Relaxed structures: WMoTe4

In a sheet of WMoTe4, a fraction x of the Te atoms was replaced by S. Every composition used one cell of 6 atoms with 4 of these sites, and the atoms and the in-plane lattice relaxed.

A sheet of WMoTe3S, relaxed in PBE (Quantum ESPRESSO):
6
Lattice="6.3046 0 0 0 3.3872 0 0 0 17.0412" pbc="T T F"
Te 0.885 0 6.46
Te 4.11 1.694 7.078
W 0.262 1.694 8.485
Mo 2.492 0 8.683
Te 4.973 0 10.149
S 1.863 1.694 10.276

A sheet of WMoTe2S2, relaxed in PBE (Quantum ESPRESSO):
6
Lattice="6.2972 0 0 0 3.2161 0 0 0 16.9221" pbc="T T F"
S 0.911 0 6.727
Te 4.144 1.608 6.822
W 0.288 1.608 8.361
Mo 2.476 0 8.57
Te 4.917 0 10.097
S 1.832 1.608 10.196

A sheet of WMoTeS3, relaxed in PBE (Quantum ESPRESSO):
6
Lattice="5.9762 0 0 0 3.2294 0 0 0 16.803" pbc="T T F"
Te 3.86 1.615 6.731
S 0.822 0 6.777
W 0.176 1.615 8.414
Mo 2.409 0 8.584
S 4.761 0 9.677
S 1.797 1.615 10.232

A sheet of WMoS4, relaxed in PBE (Quantum ESPRESSO):
6
Lattice="5.7229 0 0 0 3.194 0 0 0 16.6839" pbc="T T F"
S 0.762 0 6.604
S 3.667 1.597 7.018
W 0.115 1.597 8.272
Mo 2.385 0 8.417
S 4.576 0 9.67
S 1.734 1.597 10.078
